Crystal record: MgGe3Zn2O6 (P3m1)

MgGe3Zn2O6 was derived from MgCd3Zn2O6 (P3m1; itself made from ZnO by substitution) by replacing Cd by Ge.

Method
PBE: plane-wave DFT, gave the structure
SevenNet-0: machine-learned potential, relaxed for itself
r2SCAN: meta-GGA DFT, relaxed for itself

Computing times, on virtual CPUs of a shared Intel Xeon (Granite Rapids) server
Method | k-points | One run
PBE | 8×8×2 | 52 s on 1 CPU
r2SCAN | 8×8×2 | 53 s on 1 CPU
SevenNet-0 | n/a | under 1 s on 1 CPU
One run is the wall time to compute the 12-atom cell from scratch, at fixed geometry with those k-points, plus any analysis of its bands, orbitals and charges, which differs between methods.

An atom moved by 0.9 Å as the cell relaxed, so its bonds may not be those that it was built with. The cell's proportions changed by 24% as it relaxed. A machine-learned potential finds that this structure, once disturbed, distorts and gains at least 162 meV per atom.

Structure
The crystal is trigonal (P3m1). Its primitive cell in POSCAR format:
MgGe3Zn2O6
1.0
3.2946 0 0
-1.6473 -2.8532 0
0 0 -20.0233
O Mg Zn Ge
6 1 2 3
Direct
0.3333 0.6667 0.6911
0.6667 0.3333 0.8104
0.3333 0.6667 0.3622
0.6667 0.3333 0.5754
0.3333 0.6667 0.0231
0.6667 0.3333 0.2336
0.6667 0.3333 0.6866
0.3333 0.6667 0.8018
0.6667 0.3333 0.3533
0.6667 0.3333 0.9791
0.3333 0.6667 0.5326
0.3333 0.6667 0.1902

Stability
At 0 K, PBE finds a vibration that is very soft or unstable.

Properties
Property | Method and value
Band gap (eV) | PBE gives 0.48, r2SCAN gives 0.62
Formation energy (eV/atom) | PBE gives −1.237, SevenNet-0 gives −1.329, r2SCAN gives −1.314
Volume per atom (Å³) | PBE gives 15.69, SevenNet-0 gives 14.40, r2SCAN gives 15.14
Harmonic-mean electron mass (m_e) | PBE gives 0.439, r2SCAN gives 0.430

In PBE the gap is direct; the valence edge is mainly O p and Zn d.